Relaxed structures: Ti4TaRu5

Films of Ti4TaRu5 with (110) faces were cut to different thicknesses. Each has the bulk's composition, and bare surfaces. The in-plane lattice was held at the bulk's, and all atoms relaxed.

Ti4TaRu5 (P4/mmm), relaxed in PBEsol:
{"group": "P4/mmm", "cell": {"a": 3.061, "c": 15.361}, "sites": [["Ru", "1d", 0.5, 0.5, 0.5], ["Ru", "2h", 0.5, 0.5, 0.1048], ["Ru", "2h", 0.5, 0.5, 0.3018], ["Ta", "1a", 0, 0, 0], ["Ti", "2g", 0, 0, 0.2051], ["Ti", "2g", 0, 0, 0.4017]]}

Ti4TaRu5 (P4/mmm), relaxed in r2SCAN+SOC:
{"group": "P4/mmm", "cell": {"a": 3.083, "c": 15.433}, "sites": [["Ru", "1d", 0.5, 0.5, 0.5], ["Ru", "2h", 0.5, 0.5, 0.1036], ["Ru", "2h", 0.5, 0.5, 0.3013], ["Ta", "1a", 0, 0, 0], ["Ti", "2g", 0, 0, 0.2049], ["Ti", "2g", 0, 0, 0.4017]]}

The (110) surface of Ti4TaRu5 (P4/mmm), 4.3 Å film, relaxed in r2SCAN:
20
Lattice="15.4356 0 0 0 4.3592 0 0 0 15.1643" pbc="T T F"
Ta 0 2.18 6.498
Ti 3.134 2.18 6.533
Ti 6.188 2.18 6.545
Ti 9.248 2.18 6.545
Ti 12.302 2.18 6.533
Ru 1.54 0 6.628
Ru 4.629 0 6.642
Ru 7.718 0 6.642
Ru 10.807 0 6.642
Ru 13.895 0 6.628
Ru 1.54 2.18 8.536
Ru 4.629 2.18 8.522
Ru 7.718 2.18 8.522
Ru 10.807 2.18 8.522
Ru 13.895 2.18 8.536
Ti 3.134 0 8.631
Ti 6.188 0 8.619
Ti 9.248 0 8.619
Ti 12.302 0 8.631
Ta 0 0 8.666

The (110) surface of Ti4TaRu5 (P4/mmm), 4.3 Å film, relaxed in PBEsol:
20
Lattice="15.3605 0 0 0 4.3285 0 0 0 15.1643" pbc="T T F"
Ta 0 2.164 6.501
Ti 3.123 2.164 6.537
Ti 6.159 2.164 6.549
Ti 9.201 2.164 6.549
Ti 12.238 2.164 6.537
Ru 1.54 0 6.633
Ru 4.609 0 6.648
Ru 7.68 0 6.649
Ru 10.752 0 6.648
Ru 13.82 0 6.633
Ru 1.54 2.164 8.532
Ru 4.609 2.164 8.516
Ru 7.68 2.164 8.515
Ru 10.752 2.164 8.516
Ru 13.82 2.164 8.532
Ti 3.123 0 8.627
Ti 6.159 0 8.616
Ti 9.201 0 8.616
Ti 12.238 0 8.627
Ta 0 0 8.663

The (110) surface of Ti4TaRu5 (P4/mmm), 4.3 Å film, relaxed in r2SCAN+SOC:
20
Lattice="15.4334 0 0 0 4.3596 0 0 0 15.1643" pbc="T T F"
Ta 0 2.18 6.5
Ti 3.133 2.18 6.533
Ti 6.187 2.18 6.545
Ti 9.247 2.18 6.545
Ti 12.3 2.18 6.533
Ru 1.54 0 6.627
Ru 4.627 0 6.642
Ru 7.717 0 6.643
Ru 10.806 0 6.642
Ru 13.893 0 6.627
Ru 1.54 2.18 8.538
Ru 4.627 2.18 8.522
Ru 7.717 2.18 8.522
Ru 10.806 2.18 8.522
Ru 13.893 2.18 8.538
Ti 3.133 0 8.631
Ti 6.187 0 8.619
Ti 9.247 0 8.619
Ti 12.3 0 8.631
Ta 0 0 8.665

The (110) surface of Ti4TaRu5 (P4/mmm), 6.5 Å film, relaxed in r2SCAN:
30
Lattice="15.4356 0 0 0 4.3592 0 0 0 17.3285" pbc="T T F"
Ta 0 2.18 6.426
Ti 3.118 2.18 6.468
Ti 6.182 2.18 6.518
Ti 9.254 2.18 6.518
Ti 12.318 2.18 6.468
Ru 1.548 0 6.596
Ru 4.632 0 6.621
Ru 7.718 0 6.625
Ru 10.804 0 6.621
Ru 13.888 0 6.596
Ta 0 0 8.664
Ti 3.141 0 8.664
Ti 6.184 0 8.664
Ti 9.252 0 8.664
Ti 12.294 0 8.664
Ru 1.548 2.18 8.664
Ru 4.625 2.18 8.664
Ru 7.718 2.18 8.664
Ru 10.811 2.18 8.664
Ru 13.888 2.18 8.664
Ru 1.548 0 10.732
Ru 4.632 0 10.708
Ru 7.718 0 10.704
Ru 10.804 0 10.708
Ru 13.888 0 10.732
Ti 6.182 2.18 10.811
Ti 9.254 2.18 10.811
Ta 0 2.18 10.903
Ti 3.118 2.18 10.86
Ti 12.318 2.18 10.86

The (110) surface of Ti4TaRu5 (P4/mmm), 6.5 Å film, relaxed in PBEsol:
30
Lattice="15.3605 0 0 0 4.3285 0 0 0 17.3285" pbc="T T F"
Ta 0 2.164 6.436
Ti 3.105 2.164 6.478
Ti 6.151 2.164 6.53
Ti 9.209 2.164 6.53
Ti 12.255 2.164 6.478
Ru 1.546 0 6.604
Ru 4.61 0 6.633
Ru 7.68 0 6.637
Ru 10.75 0 6.633
Ru 13.814 0 6.604
Ta 0 0 8.664
Ti 3.127 0 8.664
Ti 6.155 0 8.664
Ti 9.206 0 8.664
Ti 12.233 0 8.664
Ru 1.549 2.164 8.664
Ru 4.606 2.164 8.664
Ru 7.68 2.164 8.664
Ru 10.755 2.164 8.664
Ru 13.811 2.164 8.664
Ru 1.546 0 10.725
Ru 4.61 0 10.696
Ru 7.68 0 10.692
Ru 10.75 0 10.696
Ru 13.814 0 10.725
Ti 6.151 2.164 10.799
Ti 9.209 2.164 10.799
Ta 0 2.164 10.892
Ti 3.105 2.164 10.851
Ti 12.255 2.164 10.851

The (110) surface of Ti4TaRu5 (P4/mmm), 6.5 Å film, relaxed in r2SCAN+SOC:
30
Lattice="15.4334 0 0 0 4.3596 0 0 0 17.3285" pbc="T T F"
Ta 0 2.18 6.426
Ti 3.117 2.18 6.467
Ti 6.18 2.18 6.518
Ti 9.253 2.18 6.518
Ti 12.317 2.18 6.467
Ru 1.546 0 6.596
Ru 4.629 0 6.621
Ru 7.717 0 6.624
Ru 10.804 0 6.621
Ru 13.887 0 6.596
Ta 0 0 8.664
Ti 3.141 0 8.664
Ti 6.183 0 8.664
Ti 9.251 0 8.664
Ti 12.293 0 8.664
Ru 1.549 2.18 8.664
Ru 4.625 2.18 8.664
Ru 7.717 2.18 8.664
Ru 10.808 2.18 8.664
Ru 13.885 2.18 8.664
Ru 1.546 0 10.733
Ru 4.629 0 10.708
Ru 7.717 0 10.704
Ru 10.804 0 10.708
Ru 13.887 0 10.733
Ti 6.18 2.18 10.81
Ti 9.253 2.18 10.81
Ta 0 2.18 10.903
Ti 3.117 2.18 10.861
Ti 12.317 2.18 10.861

The (110) surface of Ti4TaRu5 (P4/mmm), 8.7 Å film, relaxed in r2SCAN:
40
Lattice="15.4356 0 0 0 4.3592 0 0 0 19.4928" pbc="T T F"
Ta 0 2.18 6.371
Ti 3.112 2.18 6.43
Ti 12.324 2.18 6.43
Ti 6.183 2.18 6.499
Ti 9.253 2.18 6.499
Ru 1.55 0 6.601
Ru 4.635 0 6.637
Ru 7.718 0 6.646
Ru 10.8 0 6.637
Ru 13.886 0 6.601
Ta 0 0 8.607
Ti 3.145 0 8.62
Ti 6.186 0 8.635
Ti 9.25 0 8.635
Ti 12.29 0 8.62
Ru 1.553 2.18 8.639
Ru 13.883 2.18 8.639
Ru 4.627 2.18 8.661
Ru 7.718 2.18 8.668
Ru 10.808 2.18 8.661
Ru 4.627 0 10.832
Ru 7.718 0 10.825
Ru 10.808 0 10.832
Ru 1.553 0 10.854
Ru 13.883 0 10.854
Ta 0 2.18 10.886
Ti 3.145 2.18 10.873
Ti 6.186 2.18 10.858
Ti 9.25 2.18 10.858
Ti 12.29 2.18 10.873
Ru 7.718 2.18 12.846
Ru 1.55 2.18 12.892
Ru 4.635 2.18 12.855
Ru 10.8 2.18 12.855
Ru 13.886 2.18 12.892
Ti 6.183 0 12.994
Ti 9.253 0 12.994
Ta 0 0 13.122
Ti 3.112 0 13.063
Ti 12.324 0 13.063

The (110) surface of Ti4TaRu5 (P4/mmm), 8.7 Å film, relaxed in PBEsol:
40
Lattice="15.3605 0 0 0 4.3285 0 0 0 19.4928" pbc="T T F"
Ta 0 2.164 6.39
Ti 3.099 2.164 6.461
Ti 6.154 2.164 6.522
Ti 9.206 2.164 6.522
Ti 12.262 2.164 6.461
Ru 1.547 0 6.611
Ru 13.814 0 6.611
Ru 4.614 0 6.652
Ru 7.68 0 6.662
Ru 10.746 0 6.652
Ta 0 0 8.617
Ti 3.131 0 8.631
Ti 6.157 0 8.644
Ti 9.203 0 8.644
Ti 12.229 0 8.631
Ru 1.555 2.164 8.644
Ru 13.806 2.164 8.644
Ru 4.608 2.164 8.668
Ru 7.68 2.164 8.675
Ru 10.753 2.164 8.668
Ru 1.555 0 10.849
Ru 4.608 0 10.825
Ru 7.68 0 10.818
Ru 10.753 0 10.825
Ru 13.806 0 10.849
Ti 6.157 2.164 10.849
Ti 9.203 2.164 10.849
Ta 0 2.164 10.876
Ti 3.131 2.164 10.862
Ti 12.229 2.164 10.862
Ru 4.614 2.164 12.841
Ru 7.68 2.164 12.831
Ru 10.746 2.164 12.841
Ru 1.547 2.164 12.882
Ru 13.814 2.164 12.882
Ti 3.099 0 13.032
Ti 6.154 0 12.971
Ti 9.206 0 12.971
Ti 12.262 0 13.032
Ta 0 0 13.102

The (110) surface of Ti4TaRu5 (P4/mmm), 8.7 Å film, relaxed in r2SCAN+SOC:
40
Lattice="15.4334 0 0 0 4.3596 0 0 0 19.4928" pbc="T T F"
Ta 0 2.18 6.371
Ti 3.111 2.18 6.43
Ti 12.322 2.18 6.43
Ti 6.181 2.18 6.499
Ti 9.253 2.18 6.499
Ru 1.548 0 6.6
Ru 4.634 0 6.636
Ru 7.717 0 6.645
Ru 10.799 0 6.636
Ru 13.885 0 6.6
Ta 0 0 8.608
Ti 3.144 0 8.62
Ti 6.185 0 8.635
Ti 9.249 0 8.635
Ti 12.289 0 8.62
Ru 1.552 2.18 8.639
Ru 13.881 2.18 8.639
Ru 4.626 2.18 8.66
Ru 7.717 2.18 8.668
Ru 10.807 2.18 8.66
Ru 4.626 0 10.833
Ru 7.717 0 10.825
Ru 10.807 0 10.833
Ru 1.552 0 10.854
Ru 13.881 0 10.854
Ta 0 2.18 10.885
Ti 3.144 2.18 10.873
Ti 6.185 2.18 10.858
Ti 9.249 2.18 10.858
Ti 12.289 2.18 10.873
Ru 7.717 2.18 12.847
Ru 1.548 2.18 12.892
Ru 4.634 2.18 12.857
Ru 10.799 2.18 12.857
Ru 13.885 2.18 12.892
Ti 6.181 0 12.994
Ti 9.253 0 12.994
Ta 0 0 13.122
Ti 3.111 0 13.063
Ti 12.322 0 13.063
